Computed properties of LuBiO4 (C2/c)

LuBiO4 was derived from LaBiO4 (C2/c) by replacing La by Lu.

Method
Structure relaxed by r2SCAN in our DFT code. Also run on that structure: the hybrid HSE06 (our DFT code). Relaxed separately: PBEsol (our DFT code).

Computing times, on virtual CPUs of a shared AMD EPYC server
Method | k-points | One run
r2SCAN (our DFT code) | 5×5×7 | 86 s on 1 CPU
PBEsol (our DFT code) | 5×5×7 | 63 s on 1 CPU
mBJ (VASP) | 5×5×7 | not given
HSE06 (our DFT code) | 3×3×4 | 75 s on 1 CPU
DD-r2SCANH (our DFT code) | 3×3×4 | 43 s on 2 CPUs
One run is the wall time to compute the 12-atom cell from scratch, at fixed geometry with those k-points, plus any analysis of its bands, orbitals and charges, which differs between methods. One run of DD-r2SCANH (our DFT code) leaves out the run for its permittivity.

Spin-orbit coupling is left out of the properties listed below, though the crystal holds Bi. For the thermal conductivity, force constants were fitted to randomly displaced supercells, with k-meshes of their own, for the phonons' Boltzmann equation with three-phonon, four-phonon and isotope scattering. The crystal is perfect, ordered and at its 0 K volume, and conduction and scattering by electrons are left out. With r2SCAN or PBEsol, half of about 90 measured crystals came within a fifth and nine in ten within a factor of 2, not counting the softest and most anharmonic, for which no value is given. Heat that tunnels between modes is added, by Wigner's formula.

Properties
Band gap (eV): r2SCAN gives 0.99, HSE06 gives 2.03, PBEsol gives 0.50
Formation energy (eV/atom): r2SCAN gives −2.180, PBEsol gives −2.053
Volume per atom (Å³): r2SCAN gives 12.72, PBEsol gives 12.62
Mean lattice thermal conductivity at 300 K (W/(m K)): r2SCAN gives 3.65

In r2SCAN the gap is indirect; the valence edge is mainly O p; the conduction edge is mainly O p and Bi s. The machine-learned potential PET-MAD-S 1.6+D3(BJ) has no result, as it relaxes the parent to another structure.

Stability
At 0 K, r2SCAN finds no imaginary vibration at the zone centre. Local-orbital PBEsol in the program SIESTA relaxes the crystal into a higher symmetry, or very nearly so.

Structure
{"space_group": "C2/c (No. 15)", "abc_angstrom": [7.17, 10.979, 5.202], "angles": [90, 131.81, 90], "sites": [["O", "8f", 0.1823, 0.2808, 0.1718], ["O", "8f", 0.2479, 0.0279, 0.261], ["Lu", "4e", 0, 0.134, 0.75], ["Bi", "4e", 0, 0.3935, 0.25]]}